Relaxed structures: TiAgF6

One point defect at a time was put into TiAgF6: F vacancy (site 1 of 3); Ag vacancy; Ag interstitial. The perfect cell has 32 atoms. Its lattice was held, and the atoms relaxed.

TiAgF6 (P-1), spin-polarized, relaxed in r2SCAN:
{"group": "P-1", "cell": {"a": 5.07, "b": 5.198, "c": 5.502, "alpha": 114.58, "beta": 90.81, "gamma": 119.13}, "sites": [["Ag", "1a", 0, 0, 0], ["F", "2i", 0.1443, 0.5827, 0.2882], ["F", "2i", 0.2715, 0.1352, 0.7364], ["F", "2i", 0.4076, 0.1522, 0.2707], ["Ti", "1f", 0.5, 0, 0.5]]}

A neutral F vacancy (site 1 of 3) in TiAgF6 (P-1), 32-atom cell, spin-polarized, relaxed in r2SCAN:
31
Lattice="-5.0469 2.9055 4.7809 -0.0891 -6.2387 5.0421 7.6595 4.4321 -0.2625" pbc="T T T"
F 6.92 2.569 1.214
F 4.051 1.311 1.259
F 1.804 2.658 1.322
F 1.746 0.003 1.377
F -0.979 1.158 1.715
Ti 2.51 1.345 2.389
Ti 7.547 1.252 2.36
F 5.982 1.441 3.409
F 3.353 2.74 3.421
F 3.28 0.114 3.518
F -1.762 2.864 3.468
F 4.299 5.346 3.532
F 1.017 1.456 3.563
F 0.691 -1.845 3.691
Ag 2.64 7.129 4.498
Ag 5.027 2.838 4.67
Ag -0.013 2.858 4.769
Ag 2.459 -1.773 4.883
F -0.8 0.894 6.04
F 4.24 -1.568 6.084
F 1.686 2.847 6.073
F -0.946 -1.675 6.194
F 1.491 -0.413 6.175
F 4.109 1.061 6.218
F -3.594 -0.366 6.365
Ti 4.99 -0.188 7.114
Ti -0.085 -0.302 7.245
F 0.613 -1.624 8.309
F 0.735 1.009 8.26
F -1.608 -0.212 8.364
F -4.563 -1.601 8.543

A neutral F vacancy (site 1 of 3) in TiAgF6 (P-1), 32-atom cell, spin-polarized, relaxed in PBEsol:
31
Lattice="-5.1254 3.0516 4.6775 -0.0262 -6.5114 4.9759 7.7969 4.594 -0.2005" pbc="T T T"
Ag 7.779 4.512 -0.134
F 4.127 1.295 1.236
F 7.252 2.632 1.2
F 1.721 0.165 1.311
F 1.969 2.798 1.293
F -1.134 0.858 2.002
Ti 7.743 1.271 2.351
Ti 2.596 1.445 2.353
F 6.159 1.549 3.345
F -1.806 2.848 3.443
F 3.515 2.776 3.39
F 3.253 0.139 3.457
F 1.089 1.622 3.486
F 4.071 5.716 3.517
F 0.805 -2.048 3.648
Ag 5.182 2.883 4.648
Ag 0.009 2.976 4.683
Ag 2.558 -1.832 4.81
F 1.762 3.07 5.944
F -0.896 -1.603 6.05
F 4.3 -1.588 6.013
F -0.625 0.993 6.018
F 1.569 -0.467 6.088
F 4.426 1.018 6.106
F -3.579 -0.482 6.263
Ti 5.068 -0.281 7.128
Ti 0 -0.31 7.151
F 0.573 -1.712 8.18
F -1.531 -0.139 8.243
F 0.906 0.916 8.235
F -4.723 -1.644 8.402

A neutral Ag vacancy in TiAgF6 (P-1), 32-atom cell, spin-polarized, relaxed in r2SCAN:
{"group": "P-1", "cell": {"a": 7.535, "b": 8.022, "c": 8.853, "alpha": 65.32, "beta": 66.09, "gamma": 83.89}, "sites": [["Ag", "1e", 0.5, 0.5, 0], ["Ag", "2i", 0.2489, 0.7493, 0.4997], ["F", "2i", 0.0375, 0.2608, 0.0744], ["F", "2i", 0.0412, 0.2224, 0.4379], ["F", "2i", 0.0664, 0.2121, 0.7361], ["F", "2i", 0.1856, 0.547, 0.7531], ["F", "2i", 0.2102, 0.5412, 0.0553], ["F", "2i", 0.2246, 0.5014, 0.4133], ["F", "2i", 0.2945, 0.9372, 0.249], ["F", "2i", 0.3025, 0.0248, 0.5348], ["F", "2i", 0.3227, 0.9781, 0.92], ["F", "2i", 0.4397, 0.3117, 0.2386], ["F", "2i", 0.4619, 0.292, 0.5528], ["F", "2i", 0.4619, 0.251, 0.935], ["Ti", "1c", 0, 0.5, 0], ["Ti", "1d", 0.5, 0, 0], ["Ti", "2i", 0.2351, 0.253, 0.5199]]}

A neutral Ag vacancy in TiAgF6 (P-1), 32-atom cell, spin-polarized, relaxed in PBEsol:
{"group": "P-1", "cell": {"a": 7.58, "b": 8.195, "c": 9.052, "alpha": 65.2, "beta": 66.94, "gamma": 86.73}, "sites": [["Ag", "1e", 0.5, 0.5, 0], ["Ag", "2i", 0.2472, 0.7487, 0.4995], ["F", "2i", 0.0346, 0.268, 0.0616], ["F", "2i", 0.0369, 0.2246, 0.4427], ["F", "2i", 0.0806, 0.1987, 0.7315], ["F", "2i", 0.175, 0.5588, 0.7536], ["F", "2i", 0.2168, 0.5414, 0.0474], ["F", "2i", 0.2364, 0.4959, 0.419], ["F", "2i", 0.2995, 0.033, 0.521], ["F", "2i", 0.3002, 0.923, 0.2483], ["F", "2i", 0.3163, 0.9802, 0.9275], ["F", "2i", 0.4315, 0.3186, 0.2384], ["F", "2i", 0.4646, 0.2424, 0.9486], ["F", "2i", 0.4704, 0.288, 0.5461], ["Ti", "1c", 0, 0.5, 0], ["Ti", "1d", 0.5, 0, 0], ["Ti", "2i", 0.2403, 0.2524, 0.5153]]}

A neutral Ag interstitial in TiAgF6 (P-1), 32-atom cell, spin-polarized, relaxed in r2SCAN:
33
Lattice="-5.0469 2.9055 4.7809 -0.0891 -6.2387 5.0421 7.6595 4.4321 -0.2625" pbc="T T T"
Ag 5.242 3.053 0.75
F 4.114 1.127 1.227
F 1.774 -0.007 1.287
F 1.973 2.656 1.293
Ti 2.556 1.272 2.352
F -1.941 0.12 3.142
F 6.153 1.393 3.064
F 3.482 2.648 3.343
F 3.568 6.077 3.3
F 1.03 1.284 3.417
F 0.701 -1.768 3.47
F 3.349 0.063 3.478
F -1.718 2.835 3.516
Ag -2.411 -1.759 4.779
Ag 2.257 -1.621 4.82
Ag 0.094 2.606 4.784
Ag -0.164 -6.072 5.09
F 2.294 5.275 5.666
F 1.946 2.691 6.016
F -0.784 -1.691 6.148
F 3.914 -1.381 6.063
F 1.351 -0.197 6.127
F -0.996 0.933 6.141
F -1.292 -4.63 6.217
F 4.204 1.174 6.153
F -3.294 -0.507 6.275
Ti -4.878 -0.409 7.234
Ti -0.161 -0.261 7.246
Ti -2.721 -4.537 7.467
F 0.646 1.092 8.254
F 0.559 -1.546 8.386
F -1.617 -0.184 8.474
F -4.23 -1.455 8.564

A neutral Ag interstitial in TiAgF6 (P-1), 32-atom cell, spin-polarized, relaxed in PBEsol:
33
Lattice="-5.1254 3.0516 4.6775 -0.0262 -6.5114 4.9759 7.7969 4.594 -0.2005" pbc="T T T"
Ag 5.326 3.18 0.855
F 1.75 0.172 1.206
F 4.194 1.233 1.198
F 2.105 2.807 1.269
Ti 2.597 1.393 2.321
F -2.052 0.079 3.075
F 6.291 1.471 3.151
F 3.322 0.067 3.349
F 3.685 6.303 3.263
F 1.089 1.474 3.4
F 3.565 2.674 3.351
F 0.786 -1.933 3.47
F -1.684 2.778 3.477
Ag -2.462 -1.803 4.744
Ag 2.418 -1.703 4.734
Ag 0.111 2.796 4.748
Ag 7.712 -1.822 4.773
F 2.289 5.524 5.669
F 4.127 -1.465 5.93
F 1.955 2.912 5.946
F -1.198 -4.964 6.122
F -0.81 -1.672 6.1
F -3.417 -0.484 6.135
F 1.459 -0.341 6.066
F -0.814 0.977 6.066
F 4.456 1.106 6.094
Ti -4.982 -0.37 7.134
Ti -0.072 -0.293 7.146
Ti -2.652 -4.808 7.323
F 0.802 1.029 8.188
F 0.565 -1.58 8.331
F -1.554 -0.137 8.335
F -4.361 -1.508 8.391
